Crystal record: La2YAlO6 (Amm2)

This crystal was modelled from La2YLuO6 (Pm; itself made from La2O3 by substitution) by replacing Lu by Al.

PBEsol: plane-wave DFT (VASP), gave the structure
B3LYP: hybrid DFT (VASP), at the PBEsol geometry
MACE-MPA-0: machine-learned potential, relaxed for itself
r2SCAN: meta-GGA DFT (VASP), at the PBEsol geometry

Computing times, on virtual CPUs of a shared server
Method | k-points | One run
PBEsol (VASP) | 4×6×4 | 2.2 min on 2 CPUs
r2SCAN (VASP) | 4×6×4 | 5.5 min on 2 CPUs
B3LYP (VASP) | 2×4×2 | 6.5 min on 4 CPUs
MACE-MPA-0 | n/a | under 1 s on 1 CPU
One run is the wall time to compute the 10-atom cell from scratch, at fixed geometry with those k-points, plus any analysis of its bands, orbitals and charges, which differs between methods.

The crystal is orthorhombic (Amm2). Its primitive cell in fractional coordinates:
a, b, c = 6.317, 3.53, 6.317 Å; α, β, γ = 90°, 96.27°, 90°
O 0.6409 0.5 0.803
O 0.2761 0 0.726
O 0.9201 0 0.0664
O 0.6163 0 0.3701
O 0.353 0.5 0.0908
O 0.007 0.5 0.457
Y 0.7304 0.5 0.1804
La 0.8557 0 0.6879
La 0.2379 0 0.3057
Al 0.3627 0.5 0.8126

La has 7 O at 2.38 to 2.64 Å; Y has 7 O at 2.29 to 2.39 Å; Al has 4 O at 1.77 to 1.91 Å.

At 0 K, MACE-MPA-0 finds no imaginary vibration in a supercell of 80 atoms.

Property | Method and value
Band gap (eV) | PBEsol gives 2.74, B3LYP gives 4.71, r2SCAN gives 3.33
Formation energy (eV/atom) | PBEsol gives −3.411, MACE-MPA-0 gives −3.474
Volume per atom (Å³) | PBEsol gives 14.00, MACE-MPA-0 gives 14.51
Bulk modulus (GPa) | MACE-MPA-0 gives 130
Harmonic-mean electron mass (m_e) | PBEsol gives 0.692, r2SCAN gives 0.742
Harmonic-mean hole mass (m_e) | PBEsol gives 1.12, r2SCAN gives 1.14

In PBEsol the gap is indirect; the valence edge is mainly O p. The hybrid HSE06@PBE in the program GPAW has no result, as it didn't converge within the allowed steps.